Relaxed structures: Sn2S3Se

The S and Se atoms of Sn2S3Se were arranged in different patterns on the sites that they share. All patterns used one cell of 12 atoms with 8 of these sites, and the atoms and the lattice relaxed.

Sn2S3Se (Cm), relaxed in LDA (CP2K):
{"group": "Cm", "cell": {"a": 13.056, "b": 3.68, "c": 6.366, "beta": 119.07}, "sites": [["S", "2a", 0.1243, 0.5, 0.2904], ["S", "2a", 0.3705, 0, 0.7028], ["S", "2a", 0.3707, 0.5, 0.2057], ["Se", "2a", 0.1383, 0, 0.8049], ["Sn", "2a", 0.4976, 0.5, 0.9989], ["Sn", "2a", 0.4988, 0, 0.4973]]}

Sn2S3Se (C2/m), relaxed in r2SCAN+D3(BJ) (VASP):
{"group": "C2/m", "cell": {"a": 12.063, "b": 7.398, "c": 8.796, "beta": 133.24}, "sites": [["S", "4i", 0.0364, 0, 0.8326], ["S", "8j", 0.2134, 0.249, 0.6669], ["Se", "4i", 0.0509, 0.5, 0.8339], ["Sn", "4g", 0, 0.2478, 0], ["Sn", "4i", 0.25, 0, 0.4984]]}

Sn2S3Se (C2/m), relaxed in rev-vdW-DF2 (VASP) (doubtful: it relaxed to a cell whose proportions differ from the given one's by over 8%):
{"group": "C2/m", "cell": {"a": 11.877, "b": 7.46, "c": 8.771, "beta": 132.54}, "sites": [["S", "4i", 0.0397, 0.5, 0.3323], ["S", "8j", 0.2097, 0.2512, 0.1669], ["Se", "4i", 0.0553, 0, 0.3339], ["Sn", "4h", 0, 0.2521, 0.5], ["Sn", "4i", 0.2497, 0, 0.0016]]}

Sn2S3Se (C2/m), relaxed in LDA (CP2K):
{"group": "C2/m", "cell": {"a": 11.412, "b": 7.354, "c": 8.547, "beta": 131.82}, "sites": [["S", "4i", 0.0426, 0, 0.8322], ["S", "8j", 0.2065, 0.2486, 0.6668], ["Se", "4i", 0.058, 0.5, 0.8341], ["Sn", "4g", 0, 0.2481, 0], ["Sn", "4i", 0.2492, 0.5, 0.5014]]}

Sn2S3Se (Pm), relaxed in r2SCAN+D3(BJ) (VASP):
{"group": "Pm", "cell": {"a": 6.03, "b": 3.702, "c": 6.405, "beta": 90.03}, "sites": [["S", "1a", 0.2295, 0, 0.1662], ["S", "1a", 0.7493, 0, 0.8321], ["S", "1b", 0.2318, 0.5, 0.668], ["Se", "1b", 0.7235, 0.5, 0.3344], ["Sn", "1a", 0.991, 0, 0.502], ["Sn", "1b", 0.9879, 0.5, 0.9983]]}

Sn2S3Se (Pm), relaxed in rev-vdW-DF2 (VASP) (doubtful: it relaxed to a cell whose proportions differ from the given one's by over 8%):
{"group": "Pm", "cell": {"a": 5.939, "b": 3.732, "c": 6.458, "beta": 90.03}, "sites": [["S", "1a", 0.2371, 0, 0.1656], ["S", "1a", 0.742, 0, 0.8316], ["S", "1b", 0.2394, 0.5, 0.6685], ["Se", "1b", 0.7155, 0.5, 0.3349], ["Sn", "1a", 0.9918, 0, 0.502], ["Sn", "1b", 0.9873, 0.5, 0.9983]]}

Sn2S3Se (Pm), relaxed in LDA (CP2K):
{"group": "Pm", "cell": {"a": 5.704, "b": 3.679, "c": 6.366, "beta": 90.06}, "sites": [["S", "1a", 0.2432, 0, 0.1655], ["S", "1a", 0.7356, 0, 0.8315], ["S", "1b", 0.2457, 0.5, 0.6688], ["Se", "1b", 0.7103, 0.5, 0.335], ["Sn", "1a", 0.9917, 0, 0.5019], ["Sn", "1b", 0.9867, 0.5, 0.9984]]}

Sn2S3Se (P-1), relaxed in r2SCAN+D3(BJ) (VASP):
{"group": "P-1", "cell": {"a": 7.068, "b": 7.103, "c": 7.398, "alpha": 105.34, "beta": 104.92, "gamma": 117.06}, "sites": [["S", "2i", 0.045, 0.7859, 0.0834], ["S", "2i", 0.0478, 0.7864, 0.5846], ["S", "2i", 0.4549, 0.7142, 0.9177], ["Se", "2i", 0.4679, 0.7018, 0.4147], ["Sn", "2i", 0.0018, 0.5014, 0.751], ["Sn", "2i", 0.4986, 0.0012, 0.2474]]}

Sn2S3Se (P-1), relaxed in rev-vdW-DF2 (VASP) (doubtful: it relaxed to a cell whose proportions differ from the given one's by over 8%):
{"group": "P-1", "cell": {"a": 7.005, "b": 7.037, "c": 7.46, "alpha": 105.55, "beta": 105.25, "gamma": 115.82}, "sites": [["S", "2i", 0.0406, 0.7894, 0.0828], ["S", "2i", 0.0447, 0.7904, 0.5847], ["S", "2i", 0.4587, 0.7107, 0.9186], ["Se", "2i", 0.4723, 0.6973, 0.4141], ["Sn", "2i", 0.0019, 0.5013, 0.7511], ["Sn", "2i", 0.4979, 0.002, 0.2474]]}

Sn2S3Se (P-1), relaxed in LDA (CP2K):
{"group": "P-1", "cell": {"a": 6.779, "b": 6.814, "c": 7.354, "alpha": 105.87, "beta": 105.51, "gamma": 114.49}, "sites": [["S", "2i", 0.0372, 0.7925, 0.0827], ["S", "2i", 0.0419, 0.7935, 0.5849], ["S", "2i", 0.4617, 0.7076, 0.9189], ["Se", "2i", 0.475, 0.695, 0.4137], ["Sn", "2i", 0.0015, 0.5012, 0.751], ["Sn", "2i", 0.4974, 0.0025, 0.2475]]}
